Relaxed structures: HfZrSe4

The amount of P in HfZrSe4 was varied, by putting it in place of one Se atom (next to 2 Hf and 1 Zr) in cells of 36, 24 and 12 atoms. In each cell the atoms and the lattice relaxed.

P substituting for Se (next to 2 Hf and 1 Zr) in HfZrSe4 (P21/m), 4.17% P, relaxed in PBE+D3(BJ) (VASP):
36
Lattice="-0.3789 0 8.7957 8.7927 0 -0.2246 0 11.1677 0" pbc="T T T"
Se 5.903 0.918 0.67
Se 5.903 4.666 0.67
Se 5.896 8.376 0.666
Zr 3.25 0.941 0.99
Zr 3.25 4.643 0.99
Zr 3.238 8.376 1.028
Se 0.582 0.939 1.388
Se 0.582 4.645 1.388
Se 0.584 8.376 1.396
Se 3.593 2.792 2.906
Se 3.573 6.509 2.916
Se 3.573 10.242 2.916
Hf 0.95 2.792 3.269
Hf 0.931 6.501 3.267
Hf 0.931 10.251 3.267
Se 7.115 2.792 3.412
Se 7.102 6.494 3.439
Se 7.102 10.257 3.439
Se 1.32 0.935 5.141
Se 1.32 4.649 5.141
Se 1.295 8.376 5.139
Hf 7.455 8.376 5.286
Hf 7.473 0.989 5.362
Hf 7.473 4.594 5.362
Se 4.821 0.921 5.659
Se 4.821 4.663 5.659
Se 4.822 8.376 5.656
P 7.764 2.792 7.116
Se 7.828 6.522 7.176
Se 7.828 10.23 7.176
Zr 5.268 2.792 7.542
Zr 5.18 6.514 7.56
Zr 5.18 10.237 7.56
Se 2.514 2.792 7.902
Se 2.515 6.518 7.911
Se 2.515 10.234 7.911

P substituting for Se (next to 2 Hf and 1 Zr) in HfZrSe4 (P21/m), 6.25% P, relaxed in PBE+D3(BJ) (VASP):
24
Lattice="0 -7.4201 0 8.7239 0 -0.2397 -0.3895 3.71 8.8545" pbc="T T T"
Se 5.869 -6.484 0.655
Se 5.869 -2.791 0.655
Zr 3.218 -6.507 0.999
Zr 3.218 -2.768 0.999
Se 0.558 -6.5 1.408
Se 0.558 -2.775 1.408
Se 3.561 -4.638 2.911
Se 3.564 -0.928 2.913
Hf 0.938 -4.638 3.275
Hf 0.908 -0.928 3.302
Se 7.034 -4.638 3.435
Se 7.024 -0.928 3.477
Se 1.313 -2.786 5.16
Se 1.313 0.931 5.16
Hf 7.403 -2.83 5.377
Hf 7.403 0.975 5.377
Se 4.758 -2.773 5.7
Se 4.758 0.918 5.7
P 7.705 2.783 7.134
Se 7.775 -0.928 7.212
Zr 5.129 -0.928 7.606
Zr 5.21 2.783 7.584
Se 2.467 -0.928 7.965
Se 2.459 2.783 7.963

P substituting for Se (next to 2 Hf and 1 Zr) in HfZrSe4 (P21/m), 12.5% P, relaxed in PBE+D3(BJ) (VASP):
12
Lattice="0 3.6897 0 -0.4238 0 8.7724 8.7107 0 -0.2724" pbc="T T T"
Se 5.861 0.922 0.662
Zr 3.213 0.922 0.96
Se 0.541 0.922 1.354
Se 3.547 2.767 2.888
Hf 0.916 2.767 3.241
Se 7 2.767 3.397
Se 1.293 0.922 5.116
Hf 7.374 0.922 5.325
Se 4.722 0.922 5.611
P 7.674 2.767 7.088
Zr 5.161 2.767 7.506
Se 2.42 2.767 7.851
